Crystal record: HfSi2S6 (P-31m)

HfSi2S6 was modelled from SiS2 (P-3m1) by replacing 33.3% of the Si by Hf in an ordered pattern.

How was it computed?
VASP relaxed the cell in r2SCAN+D3(BJ), with PBE PAW potentials (Si, S, Hf_pv), a 450 eV cutoff, Gaussian smearing of 0.02 eV. That geometry also served for the hybrid HSE06+D3(BJ) (VASP). A copy was also relaxed with rev-vdW-DF2 (VASP).

Computing times, on virtual CPUs of a shared AMD EPYC server
Method | k-points | One run
r2SCAN+D3(BJ) (VASP) | 6×6×5 | not given
rev-vdW-DF2 (VASP) | 6×6×5 | not given
r2SCAN+rVV10 (VASP) | 6×6×5 | not given
TASK (GPAW) | 6×6×5 | 3.4 min on 2 CPUs
HSE06+D3(BJ) (VASP) | 3×3×3 | not given
PBE0 (PySCF) | 3×3×3 | not given
One run is the wall time to compute the 9-atom cell from scratch, at fixed geometry with those k-points, plus any analysis of its bands, orbitals and charges, which differs between methods.

The formation energy's elemental references include the S8 molecule.

Where are the atoms?
The crystal is trigonal (P-31m). Its primitive cell in POSCAR format:
HfSi2S6
1.0
5.1169 2.9542 0
0 -5.9085 0
0 0 -5.9299
Hf Si S
1 2 6
Direct
0 0 0
0.3333 0.6667 0
0.6667 0.3333 0
0 0.6381 0.7738
0.3619 0.3619 0.7738
0.6381 0 0.7738
0.3619 0 0.2262
0.6381 0.6381 0.2262
0 0.3619 0.2262

What does the calculation predict?
Band gap (eV): r2SCAN+D3(BJ) gives 1.31, HSE06+D3(BJ) gives 1.88, rev-vdW-DF2 gives 0.89
Formation energy (eV/atom): r2SCAN+D3(BJ) gives −1.018, rev-vdW-DF2 gives −0.940
Volume per atom (Å³): r2SCAN+D3(BJ) gives 19.92, rev-vdW-DF2 gives 20.02
Bulk modulus (GPa): rev-vdW-DF2 gives 41

In r2SCAN+D3(BJ) the gap is indirect; the valence edge is mainly S p; the conduction edge is mainly Hf d and Si s. PBE0 typically makes a semiconductor's gap 0.5 eV too wide. The hybrid PBE0 in the program PySCF disagrees on the band gap, giving 2.62 eV.

What is known of its stability?
At 0 K, r2SCAN+D3(BJ) finds no imaginary vibration at the zone centre. Its r2SCAN+D3(BJ) energy of mixing from SiS2 and HfS2 in the P-3m1 structure is +96 meV/atom.